Relaxed structures: MnO

The outermost plane of Mn on both faces of a (110) film of MnO was replaced by Fe, Co or Cd. The film has 12 atoms in its cell. They relaxed, at the in-plane lattice that an earlier step gave it.

A (110) film of MnO, about 9 Å thick, spin-polarized, not the ground state, relaxed in PBE (VASP):
12
Lattice="3.1443 0 0 0 4.4467 0 0 0 20.8607" pbc="T T F"
Mn 1.572 2.223 6.601
O 1.572 0 6.709
Mn 0 0 8.014
O 0 2.223 8.067
O 1.572 0 9.635
Mn 1.572 2.223 9.686
Mn 0 0 11.175
O 0 2.223 11.225
O 1.572 0 12.793
Mn 1.572 2.223 12.847
O 0 2.223 14.151
Mn 0 0 14.26

A (110) film of MnO, about 9 Å thick, with Fe for the outermost Mn, spin-polarized, relaxed in PBE (VASP):
12
Lattice="3.1443 0 0 0 4.4467 0 0 0 20.6582" pbc="T T F"
O 1.572 0 6.652
Fe 1.572 2.223 6.732
Mn 0 0 7.9
O 0 2.223 8.079
O 1.572 0 9.539
Mn 1.572 2.223 9.575
Mn 0 0 11.083
O 0 2.223 11.119
O 1.572 0 12.58
Mn 1.572 2.223 12.758
Fe 0 0 13.927
O 0 2.223 14.006

A (110) film of MnO, about 9 Å thick, with Co for the outermost Mn, spin-polarized, relaxed in PBE (VASP):
12
Lattice="3.1443 0 0 0 4.4467 0 0 0 20.6582" pbc="T T F"
O 1.572 0 6.702
Co 1.572 2.223 6.818
Mn 0 0 7.889
O 0 2.223 8.111
O 1.572 0 9.542
Mn 1.572 2.223 9.569
Mn 0 0 11.089
O 0 2.223 11.116
O 1.572 0 12.547
Mn 1.572 2.223 12.769
Co 0 0 13.84
O 0 2.223 13.956

A (110) film of MnO, about 9 Å thick, with Cd for the outermost Mn, spin-polarized, relaxed in PBE (VASP):
12
Lattice="3.1443 0 0 0 4.4467 0 0 0 20.6582" pbc="T T F"
Cd 1.572 2.223 5.609
O 1.572 0 6.783
Mn 0 0 7.905
O 0 2.223 8.3
Mn 1.572 2.223 9.536
O 1.572 0 9.584
Mn 0 0 11.123
O 0 2.223 11.074
O 1.572 0 12.358
Mn 1.572 2.223 12.753
O 0 2.223 13.875
Cd 0 0 15.05
